Relaxed structures: SrMgTa2N4

In SrMgTa2N4, every Sr atom was replaced by Ca, Ba or Pb. Each began in the structure of SrMgTa2N4, and the atoms and the lattice relaxed within its symmetry.

BaMgTa2N4 (I-4m2), held on the lattice of SrMgTa2N4, relaxed in PBE (Quantum ESPRESSO):
{"group": "I-4m2", "cell": {"a": 4.58, "c": 9.246}, "sites": [["Ba", "2b", 0, 0, 0.5], ["Mg", "2d", 0, 0.5, 0.75], ["N", "4e", 0, 0, 0.223], ["N", "4f", 0, 0.5, 0.0292], ["Ta", "2a", 0, 0, 0], ["Ta", "2c", 0, 0.5, 0.25]]}
